Relaxed structures: Cu3Al

In Cu3Al, every Al atom was replaced by Ti, Ni or Pt. Each began in the structure of Cu3Al, and the atoms and the lattice relaxed within its symmetry.

Cu3Al (I4/mmm), relaxed in LDA (GPAW):
{"group": "I4/mmm", "cell": {"a": 3.565, "c": 7.27}, "sites": [["Al", "2b", 0, 0, 0.5], ["Cu", "2a", 0, 0, 0], ["Cu", "4d", 0, 0.5, 0.25]]}

Cu3Al (I4/mmm), relaxed in revTPSS (VASP):
{"group": "I4/mmm", "cell": {"a": 3.605, "c": 7.347}, "sites": [["Al", "2b", 0, 0, 0.5], ["Cu", "2a", 0, 0, 0], ["Cu", "4d", 0, 0.5, 0.25]]}

Cu3Al (I4/mmm), relaxed in r2SCAN-L (VASP):
{"group": "I4/mmm", "cell": {"a": 3.636, "c": 7.394}, "sites": [["Al", "2b", 0, 0, 0.5], ["Cu", "2a", 0, 0, 0], ["Cu", "4d", 0, 0.5, 0.25]]}

Cu3Al (I4/mmm), relaxed in WC (SIESTA):
{"group": "I4/mmm", "cell": {"a": 3.608, "c": 7.328}, "sites": [["Al", "2b", 0, 0, 0.5], ["Cu", "2a", 0, 0, 0], ["Cu", "4d", 0, 0.5, 0.25]]}

Cu3Ti (Fm-3m), unstable to distortion according to a learned potential, relaxed in revTPSS (VASP):
{"group": "Fm-3m", "cell": {"a": 5.84}, "sites": [["Cu", "4a", 0, 0, 0], ["Cu", "8c", 0.25, 0.25, 0.25], ["Ti", "4b", 0, 0, 0.5]]}

Cu3Ti (started in Fm-3m), unstable to distortion according to a learned potential, relaxed in r2SCAN-L (VASP):
{"group": "I4/mmm", "cell": {"a": 4.177, "c": 5.898}, "sites": [["Cu", "2a", 0, 0, 0], ["Cu", "4d", 0, 0.5, 0.25], ["Ti", "2b", 0, 0, 0.5]]}

Cu3Ti (Fm-3m), unstable to distortion according to a learned potential, relaxed in HSE06 (our DFT code):
{"group": "Fm-3m", "cell": {"a": 5.911}, "sites": [["Cu", "4a", 0, 0, 0], ["Cu", "8c", 0.25, 0.25, 0.25], ["Ti", "4b", 0, 0, 0.5]]}

Cu3Ni (I4/mmm), relaxed in LDA (GPAW):
{"group": "I4/mmm", "cell": {"a": 3.52, "c": 6.87}, "sites": [["Cu", "2a", 0, 0, 0], ["Cu", "4d", 0, 0.5, 0.25], ["Ni", "2b", 0, 0, 0.5]]}

Cu3Ni (I4/mmm), relaxed in revTPSS (VASP):
{"group": "I4/mmm", "cell": {"a": 3.556, "c": 6.95}, "sites": [["Cu", "2a", 0, 0, 0], ["Cu", "4d", 0, 0.5, 0.25], ["Ni", "2b", 0, 0, 0.5]]}

Cu3Ni (I4/mmm), relaxed in r2SCAN-L (VASP):
{"group": "I4/mmm", "cell": {"a": 3.603, "c": 7.036}, "sites": [["Cu", "2a", 0, 0, 0], ["Cu", "4d", 0, 0.5, 0.25], ["Ni", "2b", 0, 0, 0.5]]}

Cu3Ni (I4/mmm), relaxed in HSE06 (our DFT code):
{"group": "I4/mmm", "cell": {"a": 3.628, "c": 6.996}, "sites": [["Cu", "2a", 0, 0, 0], ["Cu", "4d", 0, 0.5, 0.25], ["Ni", "2b", 0, 0, 0.5]]}

Cu3Ni (I4/mmm), relaxed in WC (SIESTA):
{"group": "I4/mmm", "cell": {"a": 3.567, "c": 6.907}, "sites": [["Cu", "2a", 0, 0, 0], ["Cu", "4d", 0, 0.5, 0.25], ["Ni", "2b", 0, 0, 0.5]]}

Cu3Pt (I4/mmm), relaxed in LDA (GPAW):
{"group": "I4/mmm", "cell": {"a": 3.676, "c": 7.091}, "sites": [["Cu", "2a", 0, 0, 0], ["Cu", "4d", 0, 0.5, 0.25], ["Pt", "2b", 0, 0, 0.5]]}

Cu3Pt (I4/mmm), relaxed in revTPSS (VASP):
{"group": "I4/mmm", "cell": {"a": 3.708, "c": 7.175}, "sites": [["Cu", "2a", 0, 0, 0], ["Cu", "4d", 0, 0.5, 0.25], ["Pt", "2b", 0, 0, 0.5]]}

Cu3Pt (I4/mmm), relaxed in r2SCAN-L (VASP):
{"group": "I4/mmm", "cell": {"a": 3.758, "c": 7.269}, "sites": [["Cu", "2a", 0, 0, 0], ["Cu", "4d", 0, 0.5, 0.25], ["Pt", "2b", 0, 0, 0.5]]}

Cu3Pt (I4/mmm), relaxed in HSE06 (our DFT code):
{"group": "I4/mmm", "cell": {"a": 3.773, "c": 7.223}, "sites": [["Cu", "2a", 0, 0, 0], ["Cu", "4d", 0, 0.5, 0.25], ["Pt", "2b", 0, 0, 0.5]]}

Cu3Pt (I4/mmm), relaxed in WC (SIESTA):
{"group": "I4/mmm", "cell": {"a": 3.727, "c": 7.152}, "sites": [["Cu", "2a", 0, 0, 0], ["Cu", "4d", 0, 0.5, 0.25], ["Pt", "2b", 0, 0, 0.5]]}

Cu3Ni (I4/mmm), held on the lattice of Cu3Al, spin-polarized, relaxed in r2SCAN (our DFT code):
{"group": "I4/mmm", "cell": {"a": 3.618, "c": 7.366}, "sites": [["Cu", "2a", 0, 0, 0], ["Cu", "4d", 0, 0.5, 0.25], ["Ni", "2b", 0, 0, 0.5]]}

Cu3Ni (I4/mmm), held on the lattice of Cu3Al, spin-polarized, relaxed in PBEsol (our DFT code):
{"group": "I4/mmm", "cell": {"a": 3.606, "c": 7.351}, "sites": [["Cu", "2a", 0, 0, 0], ["Cu", "4d", 0, 0.5, 0.25], ["Ni", "2b", 0, 0, 0.5]]}

Cu3Ni (I4/mmm), held on the lattice of Cu3Al, spin-polarized, relaxed in LDA (GPAW):
{"group": "I4/mmm", "cell": {"a": 3.565, "c": 7.27}, "sites": [["Cu", "2a", 0, 0, 0], ["Cu", "4d", 0, 0.5, 0.25], ["Ni", "2b", 0, 0, 0.5]]}

Cu3Ni (I4/mmm), held on the lattice of Cu3Al, spin-polarized, relaxed in revTPSS (VASP):
{"group": "I4/mmm", "cell": {"a": 3.606, "c": 7.345}, "sites": [["Cu", "2a", 0, 0, 0], ["Cu", "4d", 0, 0.5, 0.25], ["Ni", "2b", 0, 0, 0.5]]}

Cu3Ni (I4/mmm), held on the lattice of Cu3Al, spin-polarized, relaxed in r2SCAN-L (VASP):
{"group": "I4/mmm", "cell": {"a": 3.636, "c": 7.395}, "sites": [["Cu", "2a", 0, 0, 0], ["Cu", "4d", 0, 0.5, 0.25], ["Ni", "2b", 0, 0, 0.5]]}

Cu3Ni (I4/mmm), held on the lattice of Cu3Al, spin-polarized, relaxed in WC (SIESTA):
{"group": "I4/mmm", "cell": {"a": 3.608, "c": 7.33}, "sites": [["Cu", "2a", 0, 0, 0], ["Cu", "4d", 0, 0.5, 0.25], ["Ni", "2b", 0, 0, 0.5]]}
